Relaxed structures: AgAlO2

Films of AgAlO2 with (010) faces were cut to different thicknesses. Each has the bulk's composition, and bare surfaces. The in-plane lattice was held at the bulk's, and all atoms relaxed.

The (010) surface of AgAlO2 (Pna21), 3.4 Å film, relaxed in r2SCAN (VASP):
8
Lattice="5.4201 0 0 0 5.3925 0 0 0 15.2896" pbc="T T F"
O 0.63 3.425 6.251
Al 5.384 4.735 7.107
O 3.737 5.161 7.177
Ag 2.433 3.091 7.361
Ag 5.143 2.301 7.928
O 1.027 0.231 8.113
Al 2.674 0.657 8.182
O 3.34 1.967 9.039

The (010) surface of AgAlO2 (Pna21), 3.4 Å film, relaxed in PBEsol (VASP):
8
Lattice="5.447 0 0 0 5.3509 0 0 0 15.2896" pbc="T T F"
O 0.675 3.385 6.262
Al 5.412 4.689 7.131
O 3.752 5.118 7.142
Ag 2.405 3.087 7.447
Ag 5.129 2.264 7.842
O 1.029 0.233 8.148
Al 2.688 0.662 8.159
O 3.399 1.966 9.028

The (010) surface of AgAlO2 (Pna21), 6.9 Å film, relaxed in r2SCAN (VASP):
16
Lattice="5.4201 0 0 0 5.3925 0 0 0 18.7365" pbc="T T F"
O 0.411 3.283 6.427
Ag 2.618 3.159 6.747
Al 5.356 4.768 7.08
O 3.733 5.284 7.107
O 1.03 0.269 8.058
Al 2.739 0.391 8.461
Ag 5.388 2.363 8.48
O 3.092 2.053 8.894
O 3.092 4.749 9.842
Al 2.739 3.088 10.276
Ag 5.388 5.06 10.256
O 1.03 2.965 10.679
O 3.733 2.588 11.629
Al 5.356 2.071 11.656
Ag 2.618 0.462 11.989
O 0.411 0.586 12.309

The (010) surface of AgAlO2 (Pna21), 6.9 Å film, relaxed in PBEsol (VASP):
16
Lattice="5.447 0 0 0 5.3509 0 0 0 18.7365" pbc="T T F"
O 0.4 3.171 6.493
Ag 2.553 3.245 6.809
Al 5.387 4.677 7.144
O 3.758 5.213 7.103
O 1.051 0.287 8.063
Al 2.774 0.405 8.459
Ag 5.423 2.325 8.57
O 3.142 2.079 8.862
O 3.142 4.755 9.875
Ag 5.423 5.001 10.166
Al 2.774 3.081 10.278
O 1.051 2.963 10.674
Al 5.387 2.002 11.593
O 3.758 2.538 11.634
Ag 2.553 0.57 11.927
O 0.4 0.496 12.244

The (010) surface of AgAlO2 (Pna21), 10.3 Å film, relaxed in r2SCAN (VASP):
24
Lattice="5.4201 0 0 0 5.3925 0 0 0 22.1834" pbc="T T F"
O 0.385 3.236 6.395
Ag 2.592 3.115 6.703
Al 5.347 4.72 7.065
O 3.719 5.217 7.104
O 1.021 0.229 8.042
Al 2.731 0.361 8.441
Ag 0.029 2.387 8.503
O 3.114 2.022 8.84
O 3.045 4.735 9.86
Al 2.721 3.036 10.217
Ag 5.414 5.053 10.194
O 1.013 2.835 10.603
O 3.723 2.557 11.581
Ag 2.704 0.34 11.989
Al 0.011 2.356 11.967
O 0.335 0.657 12.323
O 0.404 3.371 13.343
Ag 2.739 3.006 13.68
Al 0.021 5.032 13.742
O 3.731 5.163 14.141
O 1.009 0.175 15.079
Al 2.637 0.673 15.118
Ag 5.303 2.278 15.481
O 3.095 2.157 15.788

The (010) surface of AgAlO2 (Pna21), 10.3 Å film, relaxed in PBEsol (VASP):
24
Lattice="5.447 0 0 0 5.3509 0 0 0 22.1834" pbc="T T F"
O 0.365 3.206 6.429
Ag 2.507 3.221 6.821
Al 5.366 4.692 7.144
O 3.725 5.184 7.135
O 1.023 0.302 8.083
Al 2.751 0.414 8.474
Ag 0.069 2.427 8.55
O 3.194 2.079 8.828
O 3.06 4.781 9.932
Ag 5.409 4.961 10.133
Al 2.765 3.057 10.23
O 1.051 2.807 10.598
O 3.775 2.544 11.586
Ag 2.686 0.39 12.05
Al 0.042 2.294 11.954
O 0.337 0.57 12.251
O 0.471 3.272 13.355
Ag 2.793 2.924 13.633
Al 0.028 4.937 13.71
O 3.747 5.049 14.1
O 1.001 0.167 15.048
Al 2.642 0.659 15.039
Ag 5.23 2.13 15.362
O 3.088 2.144 15.754
